Relaxed structures: LaFe2Ga9

One point defect at a time was put into LaFe2Ga9: Fe vacancy; Ga vacancy (10-fold site); Ga interstitial. The perfect cell has 24 atoms. Its lattice was held, and the atoms relaxed.

LaFe2Ga9 (P6/mmm), relaxed in r2SCAN:
{"group": "P6/mmm", "cell": {"a": 7.838, "c": 3.829}, "sites": [["Fe", "2c", "1/3", "2/3", 0], ["Ga", "3f", 0, 0.5, 0], ["Ga", "6m", 0.2081, 0.4163, 0.5], ["La", "1a", 0, 0, 0]]}

LaFe2Ga9 (P6/mmm), relaxed in PBEsol:
{"group": "P6/mmm", "cell": {"a": 7.833, "c": 3.771}, "sites": [["Fe", "2c", "1/3", "2/3", 0], ["Ga", "3f", 0, 0.5, 0], ["Ga", "6m", 0.2066, 0.4133, 0.5], ["La", "1a", 0, 0, 0]]}

A neutral Fe vacancy in LaFe2Ga9 (P6/mmm), 24-atom cell, relaxed in r2SCAN:
{"group": "P-6m2", "cell": {"a": 7.838, "c": 7.657}, "sites": [["Fe", "1c", "1/3", "2/3", 0], ["Fe", "1d", "1/3", "2/3", 0.5], ["Fe", "1f", "2/3", "1/3", 0.5], ["Ga", "3j", 0.5092, 0.0184, 0], ["Ga", "3k", 0.0005, 0.5002, 0.5], ["Ga", "6n", 0.2089, 0.4177, 0.2436], ["Ga", "6n", 0.4176, 0.2088, 0.2482], ["La", "1a", 0, 0, 0], ["La", "1b", 0, 0, 0.5]]}

A neutral Fe vacancy in LaFe2Ga9 (P6/mmm), 24-atom cell, relaxed in PBEsol:
{"group": "P-6m2", "cell": {"a": 7.833, "c": 7.543}, "sites": [["Fe", "1c", "1/3", "2/3", 0], ["Fe", "1d", "1/3", "2/3", 0.5], ["Fe", "1f", "2/3", "1/3", 0.5], ["Ga", "3j", 0.5099, 0.0197, 0], ["Ga", "3k", 0.0005, 0.5002, 0.5], ["Ga", "6n", 0.2073, 0.4146, 0.2435], ["Ga", "6n", 0.4147, 0.2074, 0.2487], ["La", "1a", 0, 0, 0], ["La", "1b", 0, 0, 0.5]]}

A neutral Ga vacancy (10-fold site) in LaFe2Ga9 (P6/mmm), 24-atom cell, relaxed in r2SCAN:
{"group": "Amm2", "cell": {"a": 7.657, "b": 7.838, "c": 13.575}, "sites": [["Fe", "4c", 0.255, 0, 0.3233], ["Fe", "4c", 0.2793, 0, 0.6567], ["Ga", "2a", 0, 0, 0.21], ["Ga", "2b", 0.5, 0, 0.2072], ["Ga", "2b", 0.5, 0, 0.7958], ["Ga", "4c", 0.2559, 0, 0.4912], ["Ga", "4d", 0, 0.1669, 0.6145], ["Ga", "4d", 0, 0.1793, 0.3971], ["Ga", "4e", 0.5, 0.1931, 0.3892], ["Ga", "4e", 0.5, 0.1993, 0.5944], ["Ga", "8f", 0.2414, 0.2333, 0.7548], ["La", "4c", 0.2477, 0, 0.0208]]}

A neutral Ga vacancy (10-fold site) in LaFe2Ga9 (P6/mmm), 24-atom cell, relaxed in PBEsol:
{"group": "Amm2", "cell": {"a": 7.543, "b": 7.833, "c": 13.567}, "sites": [["Fe", "4c", 0.2745, 0, 0.3247], ["Fe", "4c", 0.2876, 0, 0.6572], ["Ga", "2a", 0, 0, 0.212], ["Ga", "2b", 0.5, 0, 0.1974], ["Ga", "2b", 0.5, 0, 0.7973], ["Ga", "4c", 0.2552, 0, 0.4926], ["Ga", "4d", 0, 0.1673, 0.6142], ["Ga", "4d", 0, 0.1801, 0.3966], ["Ga", "4e", 0.5, 0.2039, 0.3941], ["Ga", "4e", 0.5, 0.2063, 0.5949], ["Ga", "8f", 0.2386, 0.2317, 0.7556], ["La", "4c", 0.2476, 0, 0.0145]]}

A neutral Ga interstitial in LaFe2Ga9 (P6/mmm), 24-atom cell, relaxed in r2SCAN (doubtful: the result may have an error that comes from the set-up or the analysis):
25
Lattice="0 0 7.6573 7.8377 0 0 3.9188 6.7876 0" pbc="T T T"
Ga 3.852 0.023 0.077
Fe 3.701 2.319 0.077
Ga 9.054 2.432 0.077
Ga 5.766 3.336 0.077
Ga 10.199 4.416 0.077
Fe 7.747 4.509 0.077
La 4.259 6.523 0.077
Ga 5.315 1.388 1.974
Ga 6.349 5.316 2.002
Ga 2.416 1.374 2.058
Ga 7.607 2.776 2.066
Ga 3.878 3.904 2.056
Ga 9.177 5.497 2.066
Ga 3.875 0.02 3.905
Fe 3.774 2.278 3.905
Ga 5.78 3.32 3.905
Ga 9.663 3.402 3.905
Fe 7.719 4.525 3.905
La 4.044 6.642 3.905
Ga 7.607 2.776 5.744
Ga 9.177 5.497 5.744
Ga 2.416 1.374 5.753
Ga 5.315 1.388 5.836
Ga 3.878 3.904 5.754
Ga 6.349 5.316 5.808

A neutral Ga interstitial in LaFe2Ga9 (P6/mmm), 24-atom cell, relaxed in PBEsol (doubtful: the result may have an error that comes from the set-up or the analysis):
25
Lattice="0 0 7.5425 7.8331 0 0 3.9166 6.7837 0" pbc="T T T"
Ga 3.818 0.01 0.075
Fe 3.714 2.309 0.075
Ga 9.077 2.417 0.075
Ga 5.761 3.364 0.075
Ga 10.221 4.4 0.075
Fe 7.76 4.496 0.075
La 4.215 6.546 0.075
Ga 5.322 1.38 1.92
Ga 7.622 2.772 2.036
Ga 3.895 3.931 2.048
Ga 6.312 5.331 1.993
Ga 9.181 5.478 2.034
Ga 2.398 1.343 2.05
Ga 3.882 0.005 3.847
Fe 3.802 2.26 3.847
Ga 5.797 3.313 3.847
Ga 9.685 3.389 3.847
Fe 7.738 4.509 3.847
La 3.901 6.718 3.847
Ga 2.398 1.343 5.643
Ga 3.895 3.931 5.646
Ga 7.622 2.772 5.657
Ga 6.312 5.331 5.701
Ga 9.181 5.478 5.659
Ga 5.322 1.38 5.773
